Tetragonal Pd2CoNiSn8 from first principles

This crystal was built from PdNiSn4 (P4/mmm) by replacing 50% of the Ni by Co in an ordered pattern.

VASP relaxed the cell in r2SCAN, with PBE PAW potentials (Co, Ni, Pd, Sn_d), a 450 eV cutoff, Gaussian smearing of 0.1 eV. A copy was also relaxed with PBEsol (GPAW) and the machine-learned potential PET-OMat-S.

Computing times, on virtual CPUs of a shared Intel Xeon server
Method | k-points | One run
r2SCAN (VASP) | 5×5×5 | not given
r2SCAN (GPAW) | 5×5×5 | 29 min on 8 CPUs
PBEsol (GPAW) | 5×5×5 | 2.3 min on 8 CPUs
revTPSS (VASP) | 5×5×5 | not given
mBEEF (VASP) | 5×5×5 | not given
PET-OMat-S | n/a | under 1 s on 1 CPU
One run is the wall time to compute the 12-atom cell from scratch, at fixed geometry with those k-points, plus any analysis of its bands, orbitals and charges, which differs between methods.

The properties listed below are for a state with no moment on Co or Ni. The density of states is a broadened average over interpolated bands, and can be 20% or more from the value at the Fermi level itself.

data_Pd2CoNiSn8
_symmetry_space_group_name_H-M 'I4/mmm'
_symmetry_Int_Tables_number 139
_cell_length_a 6.285
_cell_length_b 6.285
_cell_length_c 12.88
_cell_angle_alpha 90
_cell_angle_beta 90
_cell_angle_gamma 90
loop_
_atom_site_label
_atom_site_fract_x
_atom_site_fract_y
_atom_site_fract_z
Co1 0 0 0
Ni1 0 0 0.5
Pd1 0 0.5 0.25
Sn1 0.2494 0.2494 0.1196

Property | Method and value
Formation energy (eV/atom) | r2SCAN gives −0.191, PBEsol gives −0.304, PET-OMat-S gives −0.243
Volume per atom (Å³) | r2SCAN gives 21.20, PBEsol gives 20.80, PET-OMat-S gives 22.00
Bulk modulus (GPa) | PET-OMat-S gives 74
Density of states within 0.4 eV of E_F (states/eV per atom) | r2SCAN gives 0.40, PBEsol gives 0.42

It has no band gap in r2SCAN.

At 0 K, PET-OMat-S finds no imaginary vibration in a supercell of 48 atoms.